Relaxed structures: MgTi2O5

The amount of Cu in MgTi2O5 was varied, by putting it in place of one Ti atom in cells of 48, 32 and 16 atoms. In each cell the atoms and the lattice relaxed.

Cu substituting for Ti in MgTi2O5 (Cmcm), 8.33% Cu, spin-polarized, relaxed in r2SCAN:
48
Lattice="5.6219 4.8519 -0.0142 -5.6219 4.8519 -0.0142 0 -0.0294 9.9536" pbc="T T T"
O -0.013 3.037 0.612
Ti -1.879 3.561 0.642
O -1.861 7.889 0.598
O 1.874 7.895 0.596
Ti 0.005 8.413 0.628
Ti 1.874 3.537 0.693
O -0.025 0.443 1.129
O -1.849 5.295 1.115
O 1.874 5.297 1.125
Mg 0.001 1.898 2.489
O -1.893 2.734 2.495
O 1.874 2.753 2.471
Mg -1.875 6.75 2.475
Mg 1.874 6.764 2.468
O 0.019 7.586 2.48
O -1.959 5.278 3.84
O 0.085 0.426 3.855
O 1.874 5.349 3.889
O 0.005 3.052 4.315
Ti -1.85 3.525 4.308
O -1.879 7.904 4.3
Ti -0.024 8.377 4.294
Ti 1.874 3.547 4.381
O 1.874 7.849 4.449
Cu 1.874 6.195 5.55
O -0.067 6.66 5.548
Ti -0.008 1.257 5.636
O -1.806 1.808 5.563
O 1.874 1.871 5.611
Ti -1.866 6.109 5.622
O -1.826 4.384 6.105
O 1.874 4.42 6.057
O -0.048 9.236 6.091
Mg -1.879 2.893 7.429
O 1.874 6.927 7.364
Mg 0.005 7.745 7.414
O 0.016 2.086 7.481
Mg 1.874 2.939 7.464
O -1.89 6.938 7.467
O -1.899 4.363 8.809
O 1.874 4.362 8.816
O 0.025 9.215 8.794
Ti 1.874 6.089 9.248
Ti 0 1.264 9.273
O -1.888 1.763 9.303
Ti -1.874 6.116 9.259
O 0.014 6.614 9.289
O 1.874 1.772 9.362

Cu substituting for Ti in MgTi2O5 (Cmcm), 8.33% Cu, spin-polarized, relaxed in PBEsol:
48
Lattice="5.617 4.847 -0.0132 -5.617 4.847 -0.0132 0 -0.0272 9.9371" pbc="T T T"
O -0.012 3.036 0.607
Ti -1.877 3.557 0.635
O -1.86 7.883 0.594
O 1.872 7.887 0.588
Ti 0.004 8.404 0.621
Ti 1.872 3.537 0.684
O -0.025 0.441 1.127
O -1.848 5.288 1.114
O 1.872 5.293 1.125
Mg 0 1.906 2.483
O -1.892 2.747 2.489
O 1.872 2.765 2.468
Mg -1.872 6.753 2.47
Mg 1.872 6.764 2.47
O 0.02 7.594 2.475
O 0.095 0.425 3.847
O -1.967 5.272 3.833
O 1.872 5.338 3.884
O 0.002 3.048 4.31
Ti -1.847 3.522 4.306
O -1.874 7.895 4.297
Ti -0.025 8.369 4.292
Ti 1.872 3.54 4.373
O 1.872 7.839 4.452
Cu 1.872 6.181 5.544
O -0.074 6.661 5.537
Ti -0.006 1.258 5.621
O -1.799 1.814 5.55
O 1.872 1.872 5.599
Ti -1.867 6.105 5.608
O 1.872 4.408 6.044
O -1.818 4.383 6.096
O -0.054 9.23 6.083
Mg -1.876 2.883 7.417
O 1.872 6.907 7.361
Mg 0.003 7.73 7.404
O 0.018 2.071 7.47
Mg 1.872 2.931 7.455
O -1.891 6.918 7.456
O -1.897 4.362 8.793
O 1.872 4.363 8.804
O 0.024 9.209 8.779
Ti 1.872 6.092 9.241
Ti 0.001 1.265 9.265
O -1.884 1.764 9.296
Ti -1.874 6.112 9.252
O 0.011 6.611 9.283
O 1.872 1.773 9.354

Cu substituting for Ti in MgTi2O5 (Cmcm), 12.5% Cu, spin-polarized, relaxed in r2SCAN:
32
Lattice="-1.8804 4.8497 -0.0223 5.6359 4.8477 -0.0206 -3.7605 0.046 -9.9178" pbc="T T T"
O -3.761 3.084 -9.329
O -0.001 3.087 -9.3
Ti -1.877 3.582 -9.273
Ti -0.008 8.457 -9.275
O -1.884 5.333 -8.836
O 1.874 5.342 -8.777
O -1.898 2.766 -7.454
Mg -1.874 6.787 -7.474
O 0.014 7.651 -7.456
Mg 1.867 6.814 -7.447
O -1.884 5.303 -6.113
O 1.894 5.373 -6.043
O -0.009 3.077 -5.63
Ti -1.857 3.555 -5.625
Ti 1.852 3.559 -5.554
O 1.883 7.889 -5.526
O -1.823 1.835 -4.362
Cu 1.88 6.231 -4.391
O -0.063 6.757 -4.377
Ti -1.896 6.128 -4.331
O 1.82 4.46 -3.887
O -1.844 4.405 -3.84
O 1.876 6.966 -2.579
O 0.001 2.114 -2.457
Mg -1.887 2.927 -2.507
Mg 1.888 2.937 -2.517
O 1.897 4.379 -1.167
O -1.892 4.399 -1.132
Ti -0.004 1.303 -0.681
Ti 1.882 6.113 -0.721
O 0.014 6.64 -0.655
O 3.741 6.64 -0.656

Cu substituting for Ti in MgTi2O5 (Cmcm), 12.5% Cu, spin-polarized, relaxed in PBEsol:
32
Lattice="-1.8783 4.8463 -0.021 5.631 4.8448 -0.0188 -3.7576 0.043 -9.9054" pbc="T T T"
O -3.758 3.081 -9.321
O -0.002 3.083 -9.295
Ti -1.877 3.579 -9.268
Ti -0.007 8.448 -9.271
O -1.884 5.327 -8.82
O 1.872 5.336 -8.767
Mg -1.873 6.789 -7.464
O -1.896 2.779 -7.445
Mg 1.866 6.812 -7.435
O 0.012 7.658 -7.447
O -1.88 5.297 -6.105
O 1.898 5.361 -6.036
O -0.012 3.072 -5.618
Ti -1.854 3.551 -5.613
Ti 1.851 3.553 -5.547
O 1.883 7.874 -5.513
O -1.815 1.84 -4.358
Cu 1.879 6.218 -4.386
O -0.068 6.757 -4.369
Ti -1.895 6.123 -4.33
O 1.816 4.447 -3.885
O -1.847 4.402 -3.834
O 1.875 6.945 -2.566
O 0.001 2.098 -2.452
Mg -1.886 2.916 -2.503
Mg 1.886 2.93 -2.511
O 1.894 4.379 -1.163
O -1.889 4.397 -1.132
Ti -0.003 1.303 -0.672
Ti 1.88 6.113 -0.711
O 0.013 6.637 -0.644
O 3.739 6.637 -0.644

Cu substituting for Ti in MgTi2O5 (Cmcm), 25% Cu, relaxed in r2SCAN:
16
Lattice="-3.7916 0 0 -1.8958 4.8146 -0.0482 0 0.0992 -9.8123" pbc="T T T"
O -3.792 3.122 -9.242
Ti -1.896 3.61 -9.179
O -3.792 0.544 -8.691
Mg -3.792 2.002 -7.354
O -1.896 2.823 -7.378
O -3.792 0.536 -5.973
O -3.792 3.045 -5.464
Ti -1.896 3.548 -5.48
Cu -3.792 1.393 -4.328
O -1.896 1.845 -4.339
O -1.896 4.432 -3.846
O -3.792 2.127 -2.539
Mg -1.896 2.893 -2.522
O -1.896 4.353 -1.178
Ti -3.792 1.272 -0.71
O -1.896 1.766 -0.661

Cu substituting for Ti in MgTi2O5 (Cmcm), 25% Cu, relaxed in PBEsol:
16
Lattice="-3.7837 0 0 -1.8919 4.8165 -0.0434 0 0.0897 -9.8099" pbc="T T T"
O -3.784 3.117 -9.244
Ti -1.892 3.606 -9.182
O -3.784 0.537 -8.689
Mg -3.784 1.998 -7.352
O -1.892 2.83 -7.378
O -3.784 0.52 -5.975
O -3.784 3.033 -5.462
Ti -1.892 3.539 -5.482
Cu -3.784 1.387 -4.323
O -1.892 1.845 -4.331
O -1.892 4.42 -3.85
O -3.784 2.114 -2.525
Mg -1.892 2.892 -2.514
O -1.892 4.361 -1.174
Ti -3.784 1.278 -0.7
O -1.892 1.772 -0.647
